Relaxed structures: V5GaAl2

The outermost plane of Al on both faces of a (100) film of V5GaAl2 was replaced by Mg, Zn or In. The film has 40 atoms in its cell. They relaxed, at the in-plane lattice that an earlier step gave it.

A (100) film of V5GaAl2, about 9 Å thick ({110} on the underlying tetragonal axes), relaxed in PBEsol:
40
Lattice="16.1961 0 0 0 3.6593 0 0 0 20.319" pbc="T T F"
Al 4.084 1.83 6.337
Al 12.112 1.83 6.337
Ga 0 1.83 6.486
V 8.098 1.83 6.624
V 1.841 0 6.715
V 6.221 0 6.676
V 9.975 0 6.676
V 14.355 0 6.715
Al 4.047 0 8.245
Al 12.149 0 8.245
V 2.048 1.83 8.344
V 6.07 1.83 8.347
V 10.126 1.83 8.347
V 14.148 1.83 8.344
V 0 0 8.382
Ga 8.098 0 8.406
V 2.044 0 10.159
V 6.053 0 10.159
V 10.143 0 10.159
V 14.152 0 10.159
Ga 0 1.83 10.159
Al 4.059 1.83 10.159
V 8.098 1.83 10.159
Al 12.138 1.83 10.159
V 0 0 11.937
Ga 8.098 0 11.913
V 2.048 1.83 11.975
V 6.07 1.83 11.972
V 10.126 1.83 11.972
V 14.148 1.83 11.975
Al 4.047 0 12.074
Al 12.149 0 12.074
V 1.841 0 13.604
V 6.221 0 13.643
V 9.975 0 13.643
V 14.355 0 13.604
V 8.098 1.83 13.695
Ga 0 1.83 13.833
Al 4.084 1.83 13.982
Al 12.112 1.83 13.982

A (100) film of V5GaAl2, about 9 Å thick ({110} on the underlying tetragonal axes), with Mg for the outermost Al, relaxed in PBEsol:
40
Lattice="16.1961 0 0 0 3.6593 0 0 0 20.6452" pbc="T T F"
Mg 4.065 1.83 6.197
Mg 12.131 1.83 6.197
Ga 0 1.83 6.619
V 8.098 1.83 6.847
V 1.752 0 6.927
V 6.327 0 6.87
V 9.869 0 6.87
V 14.444 0 6.927
Al 4.041 0 8.329
Al 12.155 0 8.329
V 2.039 1.83 8.544
V 6.085 1.83 8.538
V 10.111 1.83 8.538
V 14.157 1.83 8.544
V 0 0 8.562
Ga 8.098 0 8.633
V 2.051 0 10.323
V 6.026 0 10.323
V 10.17 0 10.323
V 14.145 0 10.323
Ga 0 1.83 10.323
Al 4.054 1.83 10.323
V 8.098 1.83 10.323
Al 12.142 1.83 10.323
Ga 8.098 0 12.012
V 0 0 12.083
V 2.039 1.83 12.101
V 6.085 1.83 12.107
V 10.111 1.83 12.107
V 14.157 1.83 12.101
Al 4.041 0 12.316
Al 12.155 0 12.316
V 1.752 0 13.718
V 14.444 0 13.718
V 6.327 0 13.775
V 9.869 0 13.775
V 8.098 1.83 13.799
Ga 0 1.83 14.026
Mg 4.065 1.83 14.448
Mg 12.131 1.83 14.448

A (100) film of V5GaAl2, about 9 Å thick ({110} on the underlying tetragonal axes), with Zn for the outermost Al, relaxed in PBEsol:
40
Lattice="16.1961 0 0 0 3.6593 0 0 0 20.6452" pbc="T T F"
Ga 0 1.83 6.648
Zn 4.072 1.83 6.626
Zn 12.124 1.83 6.626
V 8.098 1.83 6.827
V 1.816 0 6.906
V 6.256 0 6.858
V 9.94 0 6.858
V 14.38 0 6.906
Al 4.041 0 8.388
Al 12.155 0 8.388
V 2.034 1.83 8.528
V 6.085 1.83 8.532
V 10.111 1.83 8.532
V 14.162 1.83 8.528
V 0 0 8.56
Ga 8.098 0 8.598
V 2.043 0 10.323
V 6.043 0 10.323
V 10.153 0 10.323
V 14.154 0 10.323
Ga 0 1.83 10.323
Al 4.054 1.83 10.323
V 8.098 1.83 10.323
Al 12.142 1.83 10.323
Ga 8.098 0 12.047
V 0 0 12.085
V 2.034 1.83 12.118
V 6.085 1.83 12.113
V 10.111 1.83 12.113
V 14.162 1.83 12.118
Al 4.041 0 12.257
Al 12.155 0 12.257
V 1.816 0 13.739
V 14.38 0 13.739
V 6.256 0 13.787
V 9.94 0 13.787
V 8.098 1.83 13.818
Ga 0 1.83 13.998
Zn 4.072 1.83 14.019
Zn 12.124 1.83 14.019

A (100) film of V5GaAl2, about 9 Å thick ({110} on the underlying tetragonal axes), with In for the outermost Al, relaxed in PBEsol:
40
Lattice="16.1961 0 0 0 3.6593 0 0 0 20.6452" pbc="T T F"
In 4.074 1.83 6.232
In 12.122 1.83 6.232
Ga 0 1.83 6.647
V 6.281 0 6.828
V 9.915 0 6.828
V 8.098 1.83 6.798
V 1.786 0 6.87
V 14.41 0 6.87
Al 4.045 0 8.392
Al 12.151 0 8.392
V 0 0 8.55
V 2.036 1.83 8.513
V 6.083 1.83 8.518
V 10.113 1.83 8.518
V 14.16 1.83 8.513
Ga 8.098 0 8.589
V 2.04 0 10.323
V 6.045 0 10.323
V 10.151 0 10.323
V 14.156 0 10.323
Ga 0 1.83 10.323
Al 4.055 1.83 10.323
V 8.098 1.83 10.323
Al 12.141 1.83 10.323
V 0 0 12.095
Ga 8.098 0 12.057
V 2.036 1.83 12.133
V 6.083 1.83 12.128
V 10.113 1.83 12.128
V 14.16 1.83 12.133
Al 4.045 0 12.253
Al 12.151 0 12.253
V 1.786 0 13.776
V 6.281 0 13.817
V 9.915 0 13.817
V 14.41 0 13.776
V 8.098 1.83 13.847
Ga 0 1.83 13.998
In 4.074 1.83 14.413
In 12.122 1.83 14.413
